Relaxed structures: Ti2CuAl3

Biaxial strain was applied to Ti2CuAl3 in the (010) plane. Positive strain is tensile. Indices refer to the conventional cell of the ordered crystal (Cm). The atoms and the rest of the lattice relaxed, so that the only stress is the imposed one.

Ti2CuAl3 (Cm), relaxed in r2SCAN (VASP):
{"group": "Cm", "cell": {"a": 9.04, "b": 3.826, "c": 5.597, "beta": 110.68}, "sites": [["Al", "2a", 0.0024, 0, 0.004], ["Al", "2a", 0.1758, 0.5, 0.8429], ["Al", "2a", 0.4919, 0.5, 0.4875], ["Cu", "2a", 0.3311, 0, 0.1622], ["Ti", "2a", 0.1567, 0.5, 0.337], ["Ti", "2a", 0.3422, 0, 0.6663]]}

Ti2CuAl3 (Cm), -1.5% biaxial strain in the (010) plane, relaxed in r2SCAN (VASP):
{"group": "Cm", "cell": {"a": 8.904, "b": 3.882, "c": 5.513, "beta": 110.69}, "sites": [["Al", "2a", 0.0043, 0, 0.0032], ["Al", "2a", 0.1763, 0.5, 0.8437], ["Al", "2a", 0.4916, 0.5, 0.4875], ["Cu", "2a", 0.3306, 0, 0.1623], ["Ti", "2a", 0.1553, 0.5, 0.3367], ["Ti", "2a", 0.3418, 0, 0.6666]]}

Ti2CuAl3 (Cm), -1.5% biaxial strain in the (010) plane, relaxed in PBE (VASP):
{"group": "Cm", "cell": {"a": 8.967, "b": 3.898, "c": 5.551, "beta": 110.58}, "sites": [["Al", "2a", 0.0039, 0, 0.0036], ["Al", "2a", 0.1758, 0.5, 0.8425], ["Al", "2a", 0.492, 0.5, 0.4881], ["Cu", "2a", 0.3305, 0, 0.1623], ["Ti", "2a", 0.1558, 0.5, 0.3371], ["Ti", "2a", 0.342, 0, 0.6664]]}

Ti2CuAl3 (Cm), -0.75% biaxial strain in the (010) plane, relaxed in r2SCAN (VASP):
{"group": "Cm", "cell": {"a": 8.972, "b": 3.855, "c": 5.555, "beta": 110.69}, "sites": [["Al", "2a", 0.0033, 0, 0.0036], ["Al", "2a", 0.176, 0.5, 0.8433], ["Al", "2a", 0.4918, 0.5, 0.4875], ["Cu", "2a", 0.3309, 0, 0.1623], ["Ti", "2a", 0.156, 0.5, 0.3369], ["Ti", "2a", 0.342, 0, 0.6665]]}

Ti2CuAl3 (Cm), -0.75% biaxial strain in the (010) plane, relaxed in PBE (VASP):
{"group": "Cm", "cell": {"a": 9.035, "b": 3.87, "c": 5.593, "beta": 110.58}, "sites": [["Al", "2a", 0.003, 0, 0.0039], ["Al", "2a", 0.1756, 0.5, 0.8422], ["Al", "2a", 0.492, 0.5, 0.488], ["Cu", "2a", 0.3307, 0, 0.1624], ["Ti", "2a", 0.1565, 0.5, 0.3373], ["Ti", "2a", 0.3422, 0, 0.6663]]}

Ti2CuAl3 (Cm), +0.75% biaxial strain in the (010) plane, relaxed in r2SCAN (VASP):
{"group": "Cm", "cell": {"a": 9.107, "b": 3.797, "c": 5.639, "beta": 110.69}, "sites": [["Al", "2a", 0.0015, 0, 0.0045], ["Al", "2a", 0.1756, 0.5, 0.8426], ["Al", "2a", 0.4919, 0.5, 0.4872], ["Cu", "2a", 0.3312, 0, 0.1622], ["Ti", "2a", 0.1574, 0.5, 0.3373], ["Ti", "2a", 0.3424, 0, 0.6662]]}

Ti2CuAl3 (Cm), +0.75% biaxial strain in the (010) plane, relaxed in PBE (VASP):
{"group": "Cm", "cell": {"a": 9.172, "b": 3.81, "c": 5.677, "beta": 110.58}, "sites": [["Al", "2a", 0.0014, 0, 0.0047], ["Al", "2a", 0.1753, 0.5, 0.8417], ["Al", "2a", 0.492, 0.5, 0.4874], ["Cu", "2a", 0.3309, 0, 0.1623], ["Ti", "2a", 0.1578, 0.5, 0.3379], ["Ti", "2a", 0.3425, 0, 0.666]]}

Ti2CuAl3 (Cm), +1.5% biaxial strain in the (010) plane, relaxed in r2SCAN (VASP):
{"group": "Cm", "cell": {"a": 9.175, "b": 3.766, "c": 5.681, "beta": 110.69}, "sites": [["Al", "2a", 0.0006, 0, 0.005], ["Al", "2a", 0.1754, 0.5, 0.8423], ["Al", "2a", 0.492, 0.5, 0.487], ["Cu", "2a", 0.3312, 0, 0.1621], ["Ti", "2a", 0.1582, 0.5, 0.3375], ["Ti", "2a", 0.3426, 0, 0.6661]]}

Ti2CuAl3 (Cm), +1.5% biaxial strain in the (010) plane, relaxed in PBE (VASP):
{"group": "Cm", "cell": {"a": 9.24, "b": 3.778, "c": 5.72, "beta": 110.58}, "sites": [["Al", "2a", 0.0005, 0, 0.0052], ["Al", "2a", 0.1751, 0.5, 0.8413], ["Al", "2a", 0.4921, 0.5, 0.4872], ["Cu", "2a", 0.331, 0, 0.1623], ["Ti", "2a", 0.1586, 0.5, 0.3382], ["Ti", "2a", 0.3427, 0, 0.6659]]}

Ti2CuAl3 (Cm), +1.5% biaxial strain in the (010) plane, other dimensions held, relaxed in r2SCAN (VASP):
{"group": "Cm", "cell": {"a": 9.175, "b": 3.826, "c": 5.681, "beta": 110.69}, "sites": [["Al", "2a", 0.0015, 0, 0.0047], ["Al", "2a", 0.1756, 0.5, 0.8422], ["Al", "2a", 0.4918, 0.5, 0.487], ["Cu", "2a", 0.3312, 0, 0.1625], ["Ti", "2a", 0.1574, 0.5, 0.3372], ["Ti", "2a", 0.3425, 0, 0.6664]]}

Ti2CuAl3 (Cm), +1.5% biaxial strain in the (010) plane, other dimensions held, relaxed in PBE (VASP):
{"group": "Cm", "cell": {"a": 9.24, "b": 3.836, "c": 5.72, "beta": 110.58}, "sites": [["Al", "2a", 0.0014, 0, 0.0049], ["Al", "2a", 0.1753, 0.5, 0.8412], ["Al", "2a", 0.4919, 0.5, 0.4872], ["Cu", "2a", 0.331, 0, 0.1628], ["Ti", "2a", 0.1578, 0.5, 0.3378], ["Ti", "2a", 0.3427, 0, 0.6661]]}
